NbTiSi2 (Pmn21)

This crystal was derived from ZrTiSi2 (Pmn21) by replacing Zr by Nb.

Method
The geometry is from r2SCAN (our DFT code, 500 eV cutoff) under symmetry constraints. Values from PBEsol (our DFT code) follow a separate relaxation.

Computing times, on virtual CPUs of a shared AMD EPYC server
Method | k-points | One run
r2SCAN (our DFT code) | 11×6×8 | 1.7 min on 1 CPU
PBEsol (our DFT code) | 11×6×8 | 62 s on 1 CPU
rMS-RPBEl (VASP) | 11×6×8 | not given
LAK (VASP) | 11×6×8 | not given
HSE06 (our DFT code) | 9×5×7 | 83 s on 4 CPUs
HISS (our DFT code) | 9×5×7 | 91 s on 4 CPUs
One run is the wall time to compute the 8-atom cell from scratch, at fixed geometry with those k-points, plus any analysis of its bands, orbitals and charges, which differs between methods.

The resistivity is only the part that phonons cause in a perfect, ordered crystal, by the Boltzmann equation with harmonic phonons and no thermal expansion. In tests, half of 74 compounds measured 1.1 to 2 times r2SCAN's value, or 1.2 to 2.1 times PBEsol's, in part from their defects. A quarter measured more, carbides often several times as much, and a few about a third less than was computed. The mean over directions is the inverse of the mean conductivity, and is near a polycrystal's value.

Properties
Formation energy (eV/atom): r2SCAN gives −0.715, PBEsol gives −0.759
Volume per atom (Å³): r2SCAN gives 15.01, PBEsol gives 14.79
Resistivity from phonons at 300 K (mean over directions), in μΩ cm: r2SCAN gives 28.1, PBEsol gives 28.1
Bulk modulus (GPa): PBEsol gives 177

It has no band gap in r2SCAN, and the states at the Fermi level are mainly Ti d and Nb d. It has none in HSE06 or HISS either.

Stability
At 0 K, r2SCAN finds no imaginary vibration in a supercell of 128 atoms.

Structure
{"space_group": "Pmn21 (No. 31)", "abc_angstrom": [3.68, 6.506, 5.016], "angles": [90, 90, 90], "sites": [["Si", "2a", 0, 0.2122, 0.4845], ["Si", "2a", 0, 0.7001, 0.2671], ["Ti", "2a", 0, 0.5745, 0.7546], ["Nb", "2a", 0, 0.0739, 0.9991]]}